Relaxed structures: Ca3AsBr3

In Ca3AsBr3, every As atom was replaced by P or Sb. Each began in the structure of Ca3AsBr3, and the atoms and the lattice relaxed within its symmetry.

Ca3AsBr3 (Pm-3m), relaxed in r2SCAN (VASP):
{"group": "Pm-3m", "cell": {"a": 5.928}, "sites": [["As", "1b", 0.5, 0.5, 0.5], ["Br", "3d", 0, 0, 0.5], ["Ca", "3c", 0, 0.5, 0.5]]}

Ca3PBr3 (Pm-3m), held on the lattice of Ca3AsBr3, relaxed in r2SCAN (VASP):
{"group": "Pm-3m", "cell": {"a": 5.928}, "sites": [["Br", "3d", 0, 0, 0.5], ["Ca", "3c", 0, 0.5, 0.5], ["P", "1b", 0.5, 0.5, 0.5]]}

Ca3PBr3 (Pm-3m), held on the lattice of Ca3AsBr3, relaxed in PBEsol (VASP):
{"group": "Pm-3m", "cell": {"a": 5.862}, "sites": [["Br", "3d", 0, 0, 0.5], ["Ca", "3c", 0, 0.5, 0.5], ["P", "1b", 0.5, 0.5, 0.5]]}
